Tetragonal Ni6AlBi from first principles

The starting structure is that of Ni3Ge (Pm-3m), with Ge replaced by equal parts of Al and Bi in one ordered arrangement.

How was it computed?
We optimised the atoms and lattice with plane-wave PBEsol in GPAW, keeping the symmetry. For comparison we relaxed it with the machine-learned potential PET-OMat-S.

Computing times, on virtual CPUs of a shared server
Method | k-points | One run
PBEsol (GPAW) | 10×10×5 | 2.5 min on 8 CPUs
revTPSS (VASP) | 10×10×5 | not given
PET-OMat-S | n/a | under 1 s on 1 CPU
One run is the wall time to compute the 8-atom cell from scratch, at fixed geometry with those k-points, plus any analysis of its bands, orbitals and charges, which differs between methods.

The density of states is a broadened average over interpolated bands, and can be 20% or more from the value at the Fermi level itself. The orbitals' densities at the program's own Fermi level add up to more than the PBEsol density of states. Two such values in three are over 10% too low, and some by half. The properties listed below are for a state with no moment on Ni.

Where are the atoms?
data_Ni6AlBi
_symmetry_space_group_name_H-M 'P4/mmm'
_symmetry_Int_Tables_number 123
_cell_length_a 3.663
_cell_length_b 3.663
_cell_length_c 7.242
_cell_angle_alpha 90
_cell_angle_beta 90
_cell_angle_gamma 90
loop_
_atom_site_label
_atom_site_fract_x
_atom_site_fract_y
_atom_site_fract_z
Al1 0 0 0.5
Ni1 0 0.5 0.2688
Ni2 0.5 0.5 0
Ni3 0.5 0.5 0.5
Bi1 0 0 0

What does the calculation predict?
Formation energy (eV/atom): PBEsol gives −0.175, PET-OMat-S gives −0.139
Volume per atom (Å³): PBEsol gives 12.15, PET-OMat-S gives 12.57
Bulk modulus (GPa): PET-OMat-S gives 160
Density of states at E_F (states/eV per atom): PBEsol gives 0.58

It has no band gap in PBEsol, and the states at the Fermi level are mainly Ni d.

What is known of its stability?
At 0 K, PET-OMat-S finds no imaginary vibration in a supercell of 32 atoms.